Relaxed structures: Ge2SeS

Biaxial strain was applied to Ge2SeS in the (001) plane. Positive strain is tensile. Indices refer to the conventional cell of the ordered crystal (Pmc21). The atoms and the rest of the lattice relaxed, so that the only stress is the imposed one.

Ge2SeS (Pmc21), -1.2% biaxial strain in the (001) plane, relaxed in rev-vdW-DF2 (Quantum ESPRESSO):
{"group": "Pmc2_1", "cell": {"a": 3.742, "b": 4.297, "c": 10.872}, "sites": [["Ge", "2a", 0, 0.1547, 0.6283], ["Ge", "2b", 0.5, 0.3846, 0.3783], ["S", "2a", 0, 0.2431, 0.8496], ["Se", "2b", 0.5, 0.2537, 0.1438]]}

Ge2SeS (Pmc21), +1.2% biaxial strain in the (001) plane, relaxed in rev-vdW-DF2 (Quantum ESPRESSO):
{"group": "Pmc2_1", "cell": {"a": 3.833, "b": 4.401, "c": 10.776}, "sites": [["Ge", "2a", 0, 0.1537, 0.6279], ["Ge", "2b", 0.5, 0.3853, 0.3784], ["S", "2a", 0, 0.2551, 0.8494], ["Se", "2b", 0.5, 0.2422, 0.1443]]}

Ge2SeS (Pmc21), +2.4% biaxial strain in the (001) plane, relaxed in rev-vdW-DF2 (Quantum ESPRESSO):
{"group": "Pmc2_1", "cell": {"a": 3.879, "b": 4.453, "c": 10.709}, "sites": [["Ge", "2a", 0, 0.1529, 0.6274], ["Ge", "2b", 0.5, 0.3863, 0.3789], ["S", "2a", 0, 0.2612, 0.8492], ["Se", "2b", 0.5, 0.236, 0.1445]]}

Ge2SeS (Pmc21), +2.4% biaxial strain in the (001) plane, other dimensions held, relaxed in rev-vdW-DF2 (Quantum ESPRESSO):
{"group": "Pmc2_1", "cell": {"a": 3.879, "b": 4.453, "c": 10.826}, "sites": [["Ge", "2a", 0, 0.1531, 0.6289], ["Ge", "2b", 0.5, 0.3859, 0.3773], ["S", "2a", 0, 0.2607, 0.8486], ["Se", "2b", 0.5, 0.2368, 0.1452]]}
